Relaxed structures: CS2

Hydrostatic pressure was applied to CS2. The atoms and the lattice relaxed at each pressure.

CS2 (Cmce), relaxed in rev-vdW-DF2 (VASP):
{"group": "Cmce", "cell": {"a": 6.113, "b": 5.337, "c": 9.242}, "sites": [["C", "4a", 0, 0, 0], ["S", "8f", 0, 0.1974, 0.1241]]}

CS2 (Cmce), at 1.5 GPa, relaxed in rev-vdW-DF2 (VASP):
{"group": "Cmce", "cell": {"a": 5.826, "b": 5.171, "c": 8.689}, "sites": [["C", "4a", 0, 0, 0], ["S", "8f", 0, 0.2126, 0.1267]]}

CS2 (Cmce), at 1.5 GPa, relaxed in LDA (SIESTA):
{"group": "Cmce", "cell": {"a": 5.401, "b": 4.957, "c": 8.455}, "sites": [["C", "4a", 0, 0, 0], ["S", "8f", 0, 0.2211, 0.1338]]}

CS2 (Cmce), at 3 GPa, relaxed in HSE06+D3 (VASP):
{"group": "Cmce", "cell": {"a": 5.782, "b": 5.077, "c": 8.787}, "sites": [["C", "4a", 0, 0, 0], ["S", "8f", 0, 0.2086, 0.1271]]}

CS2 (Cmce), at 3 GPa, relaxed in rev-vdW-DF2 (VASP):
{"group": "Cmce", "cell": {"a": 5.634, "b": 5.049, "c": 8.5}, "sites": [["C", "4a", 0, 0, 0], ["S", "8f", 0, 0.2187, 0.1288]]}

CS2 (Cmce), at 3 GPa, relaxed in LDA (SIESTA):
{"group": "Cmce", "cell": {"a": 5.295, "b": 4.885, "c": 8.313}, "sites": [["C", "4a", 0, 0, 0], ["S", "8f", 0, 0.2265, 0.1347]]}

CS2 (Cmce), at 6 GPa, relaxed in HSE06+D3 (VASP):
{"group": "Cmce", "cell": {"a": 5.469, "b": 4.898, "c": 8.501}, "sites": [["C", "4a", 0, 0, 0], ["S", "8f", 0, 0.2174, 0.1303]]}

CS2 (Cmce), at 6 GPa, relaxed in rVV10 (our DFT code):
{"group": "Cmce", "cell": {"a": 5.455, "b": 4.928, "c": 8.356}, "sites": [["C", "4a", 0, 0, 0], ["S", "8f", 0, 0.2247, 0.1315]]}

CS2 (Cmce), at 6 GPa, relaxed in r2SCAN+D3(BJ) (our DFT code):
{"group": "Cmce", "cell": {"a": 5.452, "b": 4.923, "c": 8.345}, "sites": [["C", "4a", 0, 0, 0], ["S", "8f", 0, 0.2236, 0.1303]]}

CS2 (Cmce), at 6 GPa, relaxed in rev-vdW-DF2 (VASP):
{"group": "Cmce", "cell": {"a": 5.391, "b": 4.893, "c": 8.261}, "sites": [["C", "4a", 0, 0, 0], ["S", "8f", 0, 0.2269, 0.1315]]}

CS2 (Cmce), at 6 GPa, relaxed in LDA (SIESTA):
{"group": "Cmce", "cell": {"a": 5.131, "b": 4.778, "c": 8.112}, "sites": [["C", "4a", 0, 0, 0], ["S", "8f", 0, 0.2345, 0.1361]]}
